Trigonal RuSeF from first principles

This crystal was derived from IrSF (P3m1) by replacing Ir by Ru, then replacing S by Se.

We optimised the atoms and lattice with plane-wave r2SCAN+rVV10 in our DFT code, keeping the symmetry. For comparison we relaxed it with rVV10 (our DFT code).

Computing times, on virtual CPUs of a shared AMD EPYC server
Method | k-points | One run
r2SCAN+rVV10 (our DFT code) | 14×14×9 | 77 s on 1 CPU
rVV10 (our DFT code) | 14×14×9 | 47 s on 1 CPU
r2SCAN-L (VASP) | 14×14×9 | not given
r2SCAN (our DFT code) | 14×14×9 | 46 s on 1 CPU
HSE06 (our DFT code) | 11×11×7 | 61 s on 6 CPUs
RPA@PBEsol (VASP) | n/a | not given
PBEsol+DMFT (w2dynamics) | 20×20×10 | not given
One run is the wall time to compute the 3-atom cell from scratch, at fixed geometry with those k-points, plus any analysis of its bands, orbitals and charges, which differs between methods. The RPA's time for a cell covers about twenty starts of its program, on the primitive cell and several k-meshes, which count as one run. DMFT's k-points and times are for primitive cells, which can have fewer atoms, and one run covers its bands and all the iterations of its loop.

The Fermi velocity is from interpolated bands, which at times puts it 10 to 20% too low. The density of states is a broadened average over interpolated bands, and can be 20% or more from the value at the Fermi level itself. Bulk RuSeF was computed with parallel spins. At its relaxed geometry under rVV10, the lower of two antiparallel starts ends within 15 meV per magnetic atom, so the true order is left open. A review of the runs doubts the spin moment per atom, density of states, mean Fermi velocity, band gap and formation energy from PBEsol (CP2K), as the run may have ended in a false, metastable or unconverged electronic or spin state.

The crystal is trigonal (P3m1). Its primitive cell in fractional coordinates:
a, b, c = 3.265, 3.265, 5.268 Å; α, β, γ = 90°, 90°, 120°
F 0.6667 0.3333 0.736
Se 0.3333 0.6667 0.259
Ru 0 0 0.9851

At 0 K, r2SCAN+rVV10 finds no imaginary vibration at the zone centre. The RPA's numerical error is about 5 meV per atom in a crystal with a clear gap and 15 in one without (40 in a magnetic metal), or at times three times that, so it doesn't resolve smaller differences. In RPA@PBEsol (VASP), at the r2SCAN+rVV10 geometry and so with some strain energy, this crystal's formation energy from the elements is −0.655 eV/atom.

Formation energy (eV/atom): r2SCAN+rVV10 gives −0.857, rVV10 gives −0.751
Spin moment per atom (μB): r2SCAN+rVV10 gives 0.33, rVV10 gives 0.33
Volume per atom (Å³): r2SCAN+rVV10 gives 16.21, rVV10 gives 16.78
Bulk modulus (GPa): rVV10 gives 52
Density of states at E_F (states/eV per atom): r2SCAN+rVV10 gives 0.52, rVV10 gives 0.65
Shear modulus (GPa): rVV10 gives 21
Highest phonon at Γ (cm⁻¹): r2SCAN+rVV10 gives 366, rVV10 gives 332
Mean Fermi velocity (10⁵ m/s): r2SCAN+rVV10 gives 2.4, rVV10 gives 2.1

It has no band gap in r2SCAN+rVV10, and the states at the Fermi level are mainly Ru d. Local-orbital PBEsol in the program CP2K disagrees on the spin moment per atom, giving 0.00 μB. Dynamical mean-field theory (PBEsol+DMFT in w2dynamics; U = 4.8 eV and J = 0.62 eV on Ru d; a static U of 12 eV on F p and 3 eV on Se p) describes the paramagnet at 600 K. Such results depend on U and J, and some true Mott insulators stay metals. The paramagnet is a Fermi liquid. It has a mass enhancement of 1.5 and no large unscreened d moment.